Relaxed structures: RuPb2

Films of RuPb2 with (100) faces were cut to different thicknesses. Each has the bulk's composition, and bare surfaces. The in-plane lattice was held at the bulk's, and all atoms relaxed.

The (100) surface of RuPb2 (P42/mnm), 6.7 Å film, relaxed in PBEsol (VASP):
6
Lattice="6.743 0 0 0 3.3707 0 0 0 19.3467" pbc="T T F"
Pb 1.977 1.685 7.505
Ru 0.016 0 8.209
Pb 4.75 1.685 8.84
Pb 1.379 0 10.507
Ru 3.388 1.685 11.138
Pb 5.348 0 11.842

The (100) surface of RuPb2 (P42/mnm), 10.1 Å film, relaxed in PBEsol (VASP):
9
Lattice="6.743 0 0 0 3.3707 0 0 0 22.7157" pbc="T T F"
Pb 2.004 1.685 7.438
Ru 0.04 0 8.245
Pb 4.811 1.685 9.028
Pb 1.512 0 10.397
Ru 3.372 1.685 11.358
Pb 5.231 0 12.319
Pb 1.932 1.685 13.688
Ru 6.703 0 14.471
Pb 4.739 1.685 15.278

The (100) surface of RuPb2 (P42/mnm), 13.5 Å film, relaxed in PBEsol (VASP):
12
Lattice="6.743 0 0 0 3.3707 0 0 0 26.0847" pbc="T T F"
Pb 2.007 1.685 7.437
Ru 0.025 0 8.222
Pb 4.832 1.685 9.118
Pb 1.517 0 10.355
Ru 3.342 1.685 11.401
Pb 5.135 0 12.51
Pb 1.764 1.685 13.574
Ru 6.714 0 14.683
Pb 4.888 1.685 15.73
Pb 1.461 0 16.967
Ru 3.396 1.685 17.863
Pb 5.378 0 18.648

The (100) surface of RuPb2 (P42/mnm), 16.8 Å film, relaxed in PBEsol (VASP):
15
Lattice="6.743 0 0 0 3.3707 0 0 0 29.4537" pbc="T T F"
Pb 2.013 1.685 7.227
Ru 0.07 0 8.136
Pb 4.932 1.685 9.133
Pb 1.681 0 10.16
Ru 3.377 1.685 11.389
Pb 5.042 0 12.67
Pb 1.657 1.685 13.423
Ru 0 0 14.727
Pb 5.086 1.685 16.031
Pb 1.701 0 16.784
Ru 3.366 1.685 18.065
Pb 5.063 0 19.294
Pb 1.811 1.685 20.321
Ru 6.673 0 21.318
Pb 4.73 1.685 22.227
